Relaxed structures: Sr3Ti2O7

In Sr3Ti2O7, one Sr atom in 6 (12-fold site) was replaced by Ba or Lu. All runs used one cell of 24 atoms, in which the atoms and the lattice relaxed.

Ba substituting for Sr (12-fold site) in Sr3Ti2O7 (I4/mmm), 1 in 6, relaxed in r2SCAN (VASP):
{"group": "Cmmm", "cell": {"a": 5.557, "b": 20.469, "c": 5.557}, "sites": [["Ba", "2a", 0, 0, 0], ["O", "2b", 0, 0.5, 0], ["O", "2d", 0, 0, 0.5], ["O", "4i", 0, 0.306, 0], ["O", "4j", 0, 0.1939, 0.5], ["O", "16r", 0.2481, 0.402, 0.2518], ["Sr", "2c", 0, 0.5, 0.5], ["Sr", "4i", 0, 0.1847, 0], ["Sr", "4j", 0, 0.3155, 0.5], ["Ti", "4i", 0, 0.4012, 0], ["Ti", "4j", 0, 0.0988, 0.5]]}

Ba substituting for Sr (12-fold site) in Sr3Ti2O7 (I4/mmm), 1 in 6, relaxed in PBEsol (VASP):
{"group": "Cmmm", "cell": {"a": 5.529, "b": 20.332, "c": 5.529}, "sites": [["Ba", "2a", 0, 0, 0], ["O", "2b", 0, 0.5, 0], ["O", "2d", 0, 0, 0.5], ["O", "4i", 0, 0.3056, 0], ["O", "4j", 0, 0.1943, 0.5], ["O", "16r", 0.2483, 0.4021, 0.2517], ["Sr", "2c", 0, 0.5, 0.5], ["Sr", "4i", 0, 0.1845, 0], ["Sr", "4j", 0, 0.3156, 0.5], ["Ti", "4i", 0, 0.4011, 0], ["Ti", "4j", 0, 0.0989, 0.5]]}

Lu substituting for Sr (12-fold site) in Sr3Ti2O7 (I4/mmm), 1 in 6, spin-polarized, relaxed in r2SCAN (VASP) (doubtful: the result may have an error that comes from the set-up or the analysis):
24
Lattice="-3.9132 3.9133 0.0045 -3.8993 -3.8994 -0.0068 1.9526 1.9643 10.147" pbc="T T T"
O -2.293 -2.253 0.014
O -5.829 -1.654 0.013
Lu -7.515 -0.17 0.125
O -1.583 0.002 1.581
O -3.908 1.79 1.773
Ti -1.953 -1.929 1.963
O -6.103 0.007 2.037
Ti -1.904 1.938 1.983
O -3.9 -1.701 2.085
Sr -0.047 0.02 3.775
Sr -3.977 0.083 3.784
O -1.86 -1.812 3.911
O -2.065 1.778 3.921
O -4.129 -0.047 6.243
O 0.098 0.116 6.248
Sr -1.981 -1.957 6.449
Sr -1.967 1.972 6.422
O -2.002 -0.042 8.092
O -3.856 1.997 8.095
Ti -3.908 0.026 8.185
Ti -0.033 0.022 8.201
O -0.124 1.993 8.355
O -2.015 4.136 8.53
Sr -1.917 1.938 10.141

Lu substituting for Sr (12-fold site) in Sr3Ti2O7 (I4/mmm), 1 in 6, spin-polarized, relaxed in PBEsol (VASP) (doubtful: the result may have an error that comes from the set-up or the analysis):
24
Lattice="-3.8984 3.8951 0.0056 -3.8861 -3.8829 -0.0061 1.9437 1.9566 10.0641" pbc="T T T"
O -2.308 -2.254 0.013
O -5.794 -1.639 0.014
Lu -7.493 -0.191 0.132
O -1.598 0.001 1.567
O -3.895 1.8 1.742
Ti -1.947 -1.92 1.952
O -6.063 0.005 2.037
Ti -1.895 1.933 1.975
O -3.886 -1.707 2.087
Sr -0.053 0.022 3.739
Sr -3.963 0.093 3.748
O -1.841 -1.801 3.887
O -2.073 1.759 3.898
O -4.134 -0.055 6.184
O 0.109 0.126 6.189
Sr -1.978 -1.954 6.401
Sr -1.959 1.974 6.373
O -1.994 -0.02 8.001
O -3.856 1.988 8.017
Ti -3.892 0.027 8.114
Ti -0.036 0.021 8.129
O -0.104 1.984 8.299
O -2.006 4.101 8.471
Sr -1.907 1.926 10.062
